Computed properties of In4GaSb3N2 (Imm2)

In4GaSb3N2 was derived from In4GaP5 (Imm2; itself made from InP by substitution) by replacing 60% of the P by Sb in an ordered pattern, then replacing P by N.

The geometry is from PBEsol (Quantum ESPRESSO, 50 Ry cutoff) under symmetry constraints. Values from the machine-learned potential PET-MAD-S 1.6 follow a separate relaxation.

Computing times, on virtual CPUs of a shared server
Method | k-points | One run
PBEsol (Quantum ESPRESSO) | 5×5×5 | 3.7 min on 8 CPUs
SCAN (VASP) | 5×5×5 | not given
PET-MAD-S 1.6 | n/a | under 1 s on 1 CPU
One run is the wall time to compute the 10-atom cell from scratch, at fixed geometry with those k-points, plus any analysis of its bands, orbitals and charges, which differs between methods.

The crystal is orthorhombic (Imm2). Its primitive cell in extended XYZ format, in Å:
10
Lattice="-4.0301 0 0 0 0 -5.8467 2.0151 -10.1427 -2.9233" pbc="T T T"
Sb -2.015 -4.133 -1.615
Sb 0 -6.01 -4.539
Sb -2.015 0 -1.224
N -2.015 -8.478 -7.289
N 0 -1.665 -4.366
Ga 0 0 -5.409
In 0 -8.263 -6.237
In -2.015 -1.88 -3.313
In 0 -3.38 -5.66
In -2.015 -6.762 -2.737

Ga has 2 N at 1.96 and 2 Sb at 2.61 Å.

Property | PBEsol | PET-MAD-S 1.6
Formation energy (eV/atom) | 0.073 | −0.018
Volume per atom (Å³) | 23.90 | 24.24
Bulk modulus (GPa) | n/a | 66

It has no band gap in PBEsol.

At 0 K, PET-MAD-S 1.6 finds no imaginary vibration in a supercell of 80 atoms. In PBEsol it is unstable against its elements.